Relaxed structures: RuIr3O8

One point defect at a time was put into RuIr3O8: O vacancy (site 1 of 3); O vacancy (site 2 of 3); Ru-on-Ir antisite (site 1 of 2). The perfect cell has 24 atoms. Its lattice was held, and the atoms relaxed.

A neutral O vacancy (site 1 of 3) in RuIr3O8 (Cmmm), 24-atom cell, relaxed in PBE (VASP):
{"group": "Imm2", "cell": {"a": 6.413, "b": 12.697, "c": 6.412}, "sites": [["Ir", "2a", 0, 0, 0.031], ["Ir", "2b", 0, 0.5, 0.9972], ["Ir", "4d", 0, 0.1188, 0.492], ["Ir", "4d", 0, 0.3737, 0.4993], ["O", "2a", 0, 0, 0.6865], ["O", "2b", 0, 0.5, 0.3077], ["O", "2b", 0, 0.5, 0.6901], ["O", "4d", 0, 0.2491, 0.6919], ["O", "4d", 0, 0.2491, 0.3036], ["O", "8e", 0.191, 0.1254, 0.0089], ["O", "8e", 0.1926, 0.3758, 0.9937], ["Ru", "4d", 0, 0.2497, 0.9976]]}

A neutral O vacancy (site 2 of 3) in RuIr3O8 (Cmmm), 24-atom cell, relaxed in PBE (VASP):
23
Lattice="0 -6.4124 0 6.4129 0 0 -3.2065 3.2062 6.3487" pbc="T T T"
O 3.264 -5.185 0.005
O 6.358 -4.443 0.02
O 6.358 -1.97 0.02
O 3.264 -1.228 0.005
Ir 6.343 0 0.082
Ir -0.02 -3.206 1.59
O 1.977 -3.206 1.596
O 4.423 -3.206 1.601
O 1.16 0 1.612
Ir 3.419 0 1.585
Ru -0.031 0 3.113
O -0.046 -4.455 3.158
Ru 3.205 -3.206 3.188
O -0.046 -1.957 3.158
O 3.281 -1.238 3.16
O 3.281 1.238 3.16
O -1.237 0 4.747
O 1.215 0 4.727
O -1.991 -3.206 4.759
Ir -0.018 -3.206 4.757
O 1.964 -3.206 4.754
Ir 3.201 0 4.753
Ir -0.002 0 6.34

A neutral Ru-on-Ir antisite (site 1 of 2) in RuIr3O8 (Cmmm), 24-atom cell, relaxed in PBE (VASP):
24
Lattice="0 -6.4124 0 6.4129 0 0 -3.2065 3.2062 6.3487" pbc="T T T"
O 3.206 -5.186 0.011
O 0 -4.436 0
O 0 -1.976 0
O 3.206 -1.226 0.011
Ir 0 0 0.008
Ir 0 -3.206 1.592
O 1.979 -3.206 1.599
O 4.434 -3.206 1.599
O 1.241 0 1.598
Ru 3.206 0 1.591
O 5.172 0 1.598
O 0 -4.451 3.174
Ru 3.206 -3.206 3.178
O 0 -1.962 3.174
O 3.206 -1.24 3.164
Ru 0 0 3.167
O 3.206 1.24 3.164
O -1.227 0 4.746
O 1.227 0 4.746
Ir 3.206 0 4.748
O -1.98 -3.206 4.753
Ir 0 -3.206 4.767
O 1.98 -3.206 4.753
Ir 0 0 6.345
